Relaxed structures: Hf3ZrO8

The Zr and Hf atoms of Hf3ZrO8 were arranged in different patterns on the sites that they share. All patterns used one cell of 24 atoms with 8 of these sites, and the atoms and the lattice relaxed.

Hf3ZrO8 (Pm), relaxed in HSE06 (VASP):
{"group": "Pm", "cell": {"a": 5.515, "b": 3.307, "c": 6.444, "beta": 90.16}, "sites": [["Hf", "1a", 0.2508, 0, 0.6081], ["Hf", "1a", 0.7516, 0, 0.8921], ["Hf", "1b", 0.2481, 0.5, 0.1073], ["O", "1a", 0.0228, 0, 0.3399], ["O", "1a", 0.1402, 0, 0.9241], ["O", "1a", 0.5231, 0, 0.1599], ["O", "1a", 0.6379, 0, 0.5787], ["O", "1b", 0.358, 0.5, 0.424], ["O", "1b", 0.4785, 0.5, 0.8424], ["O", "1b", 0.862, 0.5, 0.0735], ["O", "1b", 0.98, 0.5, 0.6598], ["Zr", "1b", 0.7472, 0.5, 0.3903]]}

Hf3ZrO8 (Cm), relaxed in HSE06 (VASP):
{"group": "Cm", "cell": {"a": 11.029, "b": 6.614, "c": 8.48, "beta": 130.54}, "sites": [["Hf", "2a", 0.1977, 0, 0.895], ["Hf", "2a", 0.303, 0, 0.6098], ["Hf", "4b", 0.0549, 0.2492, 0.1091], ["Hf", "4b", 0.4468, 0.2496, 0.3931], ["O", "2a", 0.0175, 0.5, 0.9275], ["O", "2a", 0.0185, 0, 0.9251], ["O", "2a", 0.0921, 0, 0.5774], ["O", "2a", 0.0929, 0.5, 0.5743], ["O", "2a", 0.2852, 0, 0.3424], ["O", "2a", 0.2856, 0.5, 0.3418], ["O", "2a", 0.4439, 0.5, 0.158], ["O", "2a", 0.4447, 0, 0.1613], ["O", "4b", 0.156, 0.2477, 0.4237], ["O", "4b", 0.2335, 0.2486, 0.0783], ["O", "4b", 0.3068, 0.2472, 0.8409], ["O", "4b", 0.4663, 0.2454, 0.6607], ["Zr", "2a", 0.1925, 0.5, 0.8904], ["Zr", "2a", 0.3038, 0.5, 0.6094]]}

Hf3ZrO8 (Cm), relaxed in PBEsol (VASP):
{"group": "Cm", "cell": {"a": 11.036, "b": 6.577, "c": 8.478, "beta": 130.58}, "sites": [["Hf", "2a", 0.1948, 0, 0.8914], ["Hf", "2a", 0.3039, 0, 0.613], ["Hf", "4b", 0.0575, 0.2495, 0.1124], ["Hf", "4b", 0.4461, 0.2498, 0.3898], ["O", "2a", 0.0179, 0.5, 0.9287], ["O", "2a", 0.0189, 0, 0.9271], ["O", "2a", 0.091, 0, 0.5757], ["O", "2a", 0.0916, 0.5, 0.5727], ["O", "2a", 0.2833, 0.5, 0.3395], ["O", "2a", 0.2836, 0, 0.3411], ["O", "2a", 0.4439, 0.5, 0.1603], ["O", "2a", 0.4444, 0, 0.1626], ["O", "4b", 0.1573, 0.2476, 0.4254], ["O", "4b", 0.2331, 0.2484, 0.0766], ["O", "4b", 0.3072, 0.2471, 0.8397], ["O", "4b", 0.4679, 0.2461, 0.6619], ["Zr", "2a", 0.1905, 0.5, 0.8875], ["Zr", "2a", 0.3046, 0.5, 0.6126]]}

Hf3ZrO8 (Cm), relaxed in r2SCAN (VASP):
{"group": "Cm", "cell": {"a": 11.068, "b": 6.626, "c": 8.5, "beta": 130.58}, "sites": [["Hf", "2a", 0.1971, 0, 0.8944], ["Hf", "2a", 0.303, 0, 0.6105], ["Hf", "4b", 0.0557, 0.2492, 0.1099], ["Hf", "4b", 0.4467, 0.2497, 0.3923], ["O", "2a", 0.0176, 0.5, 0.9281], ["O", "2a", 0.019, 0, 0.9261], ["O", "2a", 0.0916, 0, 0.577], ["O", "2a", 0.0922, 0.5, 0.5731], ["O", "2a", 0.2846, 0, 0.3422], ["O", "2a", 0.2847, 0.5, 0.341], ["O", "2a", 0.4437, 0.5, 0.1586], ["O", "2a", 0.4445, 0, 0.1617], ["O", "4b", 0.1562, 0.2472, 0.4239], ["O", "4b", 0.2335, 0.2483, 0.078], ["O", "4b", 0.3072, 0.247, 0.8405], ["O", "4b", 0.467, 0.2452, 0.6611], ["Zr", "2a", 0.1916, 0.5, 0.8894], ["Zr", "2a", 0.304, 0.5, 0.6104]]}

Hf3ZrO8 (P-1), relaxed in HSE06 (VASP):
{"group": "P-1", "cell": {"a": 6.43, "b": 6.431, "c": 7.242, "alpha": 103.44, "beta": 103.71, "gamma": 118.1}, "sites": [["Hf", "2i", 0.1956, 0.4463, 0.8922], ["Hf", "2i", 0.1975, 0.4479, 0.3939], ["Hf", "2i", 0.3031, 0.0569, 0.609], ["O", "2i", 0.0135, 0.6537, 0.9211], ["O", "2i", 0.0598, 0.0393, 0.8409], ["O", "2i", 0.091, 0.2327, 0.5747], ["O", "2i", 0.2172, 0.6948, 0.6598], ["O", "2i", 0.2862, 0.8085, 0.3422], ["O", "2i", 0.4054, 0.2688, 0.4254], ["O", "2i", 0.4483, 0.4703, 0.1607], ["O", "2i", 0.481, 0.8412, 0.0759], ["Zr", "2i", 0.306, 0.0533, 0.11]]}

Hf3ZrO8 (P-1), relaxed in PBEsol (VASP):
{"group": "P-1", "cell": {"a": 6.423, "b": 6.424, "c": 7.23, "alpha": 103.38, "beta": 103.53, "gamma": 118.42}, "sites": [["Hf", "2i", 0.1929, 0.4456, 0.8888], ["Hf", "2i", 0.1965, 0.4449, 0.3903], ["Hf", "2i", 0.3038, 0.059, 0.6122], ["O", "2i", 0.0141, 0.6551, 0.9232], ["O", "2i", 0.0598, 0.0365, 0.8386], ["O", "2i", 0.0902, 0.2323, 0.5734], ["O", "2i", 0.2181, 0.6941, 0.6611], ["O", "2i", 0.2842, 0.808, 0.341], ["O", "2i", 0.407, 0.2691, 0.4271], ["O", "2i", 0.4475, 0.4718, 0.1619], ["O", "2i", 0.4805, 0.8399, 0.0743], ["Zr", "2i", 0.3083, 0.0542, 0.1129]]}

Hf3ZrO8 (P-1), relaxed in r2SCAN (VASP):
{"group": "P-1", "cell": {"a": 6.449, "b": 6.45, "c": 7.255, "alpha": 103.39, "beta": 103.72, "gamma": 118.18}, "sites": [["Hf", "2i", 0.1949, 0.4462, 0.8914], ["Hf", "2i", 0.1975, 0.4473, 0.3933], ["Hf", "2i", 0.3031, 0.0576, 0.6098], ["O", "2i", 0.013, 0.6534, 0.9211], ["O", "2i", 0.0602, 0.0388, 0.8401], ["O", "2i", 0.0905, 0.2325, 0.5741], ["O", "2i", 0.2178, 0.6945, 0.6602], ["O", "2i", 0.2855, 0.8089, 0.342], ["O", "2i", 0.4059, 0.2693, 0.4265], ["O", "2i", 0.4484, 0.4711, 0.1611], ["O", "2i", 0.4806, 0.8405, 0.0756], ["Zr", "2i", 0.3068, 0.0535, 0.1111]]}

Hf3ZrO8 (Cc), relaxed in PBEsol (VASP):
{"group": "Cc", "cell": {"a": 6.576, "b": 11.036, "c": 7.23, "beta": 117.05}, "sites": [["Hf", "4a", 0.0559, 0.4985, 0.1121], ["Hf", "4a", 0.1944, 0.2524, 0.8887], ["Hf", "4a", 0.196, 0.2494, 0.3912], ["O", "4a", 0.0368, 0.1958, 0.574], ["O", "4a", 0.0389, 0.3039, 0.0765], ["O", "4a", 0.2114, 0.4455, 0.9263], ["O", "4a", 0.2156, 0.0566, 0.4267], ["O", "4a", 0.3277, 0.3628, 0.6625], ["O", "4a", 0.3342, 0.1372, 0.1604], ["O", "4a", 0.4195, 0.1131, 0.8395], ["O", "4a", 0.4208, 0.3863, 0.34], ["Zr", "4a", 0.0575, 0.0022, 0.6138]]}

Hf3ZrO8 (Cc), relaxed in r2SCAN (VASP):
{"group": "Cc", "cell": {"a": 6.626, "b": 11.067, "c": 7.255, "beta": 117.15}, "sites": [["Hf", "4a", 0.0544, 0.4991, 0.1096], ["Hf", "4a", 0.1956, 0.252, 0.8911], ["Hf", "4a", 0.1977, 0.2502, 0.3942], ["O", "4a", 0.0371, 0.1958, 0.5748], ["O", "4a", 0.0399, 0.304, 0.0781], ["O", "4a", 0.2104, 0.4452, 0.9251], ["O", "4a", 0.2154, 0.0575, 0.4257], ["O", "4a", 0.3265, 0.3635, 0.6612], ["O", "4a", 0.334, 0.1365, 0.159], ["O", "4a", 0.4192, 0.1134, 0.84], ["O", "4a", 0.4219, 0.3859, 0.3411], ["Zr", "4a", 0.0567, 0.0019, 0.612]]}
